Relaxed structures: CoPt2NiSi2

Films of CoPt2NiSi2 with (11-20) faces were cut to different thicknesses. Each has the bulk's composition, and bare surfaces. The in-plane lattice was held at the bulk's, and all atoms relaxed.

The (11-20) surface of CoPt2NiSi2 (R3m), 3.9 Å film, relaxed in PBE (VASP):
12
Lattice="6.887 0.0003 0 -2.1527 6.3118 0 0 0 14.925" pbc="T T F"
Ni 3.927 0.41 6.186
Co 5.308 2.743 6.253
Si 6.11 0.566 6.67
Si 3.155 2.599 6.7
Pt 1.289 4.131 6.709
Pt -1.065 5.331 6.712
Pt 2.365 0.975 8.216
Pt 0.011 2.175 8.213
Si 2.078 5.755 8.225
Si 5.033 3.722 8.255
Ni 2.851 3.566 8.739
Co 4.231 5.899 8.672

The (11-20) surface of CoPt2NiSi2 (R3m), 5.8 Å film, relaxed in PBE (VASP):
18
Lattice="6.887 0.0003 0 -2.1527 6.3118 0 0 0 16.8501" pbc="T T F"
Ni 4.137 0.308 6.546
Si 6.333 0.895 6.537
Si 2.953 2.276 6.5
Co 5.134 2.866 6.523
Pt 1.218 3.942 6.582
Pt -1.018 5.497 6.573
Pt 2.359 0.942 8.425
Pt -0.002 2.24 8.425
Ni 3.209 3.494 8.425
Si 5.364 4.142 8.425
Si 1.708 5.317 8.425
Co 3.864 5.95 8.425
Ni 4.137 0.308 10.304
Si 6.333 0.895 10.314
Si 2.953 2.276 10.35
Co 5.134 2.866 10.328
Pt 1.218 3.942 10.268
Pt -1.018 5.497 10.277

The (11-20) surface of CoPt2NiSi2 (R3m), 7.7 Å film, relaxed in PBE (VASP):
24
Lattice="6.887 0.0003 0 -2.1527 6.3118 0 0 0 18.7751" pbc="T T F"
Ni 4.149 0.325 6.519
Si 2.951 2.258 6.501
Co 5.133 2.863 6.527
Si 6.346 0.923 6.554
Pt 1.2 3.898 6.564
Pt -1.005 5.526 6.578
Ni 3.183 3.452 8.448
Si 5.332 4.14 8.401
Si 1.736 5.314 8.359
Co 3.88 5.993 8.44
Pt 2.377 0.883 8.455
Pt 0.01 2.297 8.474
Ni 4.26 0.296 10.327
Co 4.956 2.837 10.335
Pt 1.301 4.039 10.32
Pt -1.066 5.453 10.301
Si 6.409 0.984 10.374
Si 2.813 2.158 10.416
Pt 2.277 0.742 12.211
Pt 0.071 2.37 12.197
Si 5.269 4.079 12.221
Co 4.056 6.019 12.248
Ni 3.072 3.481 12.257
Si 1.875 5.414 12.274
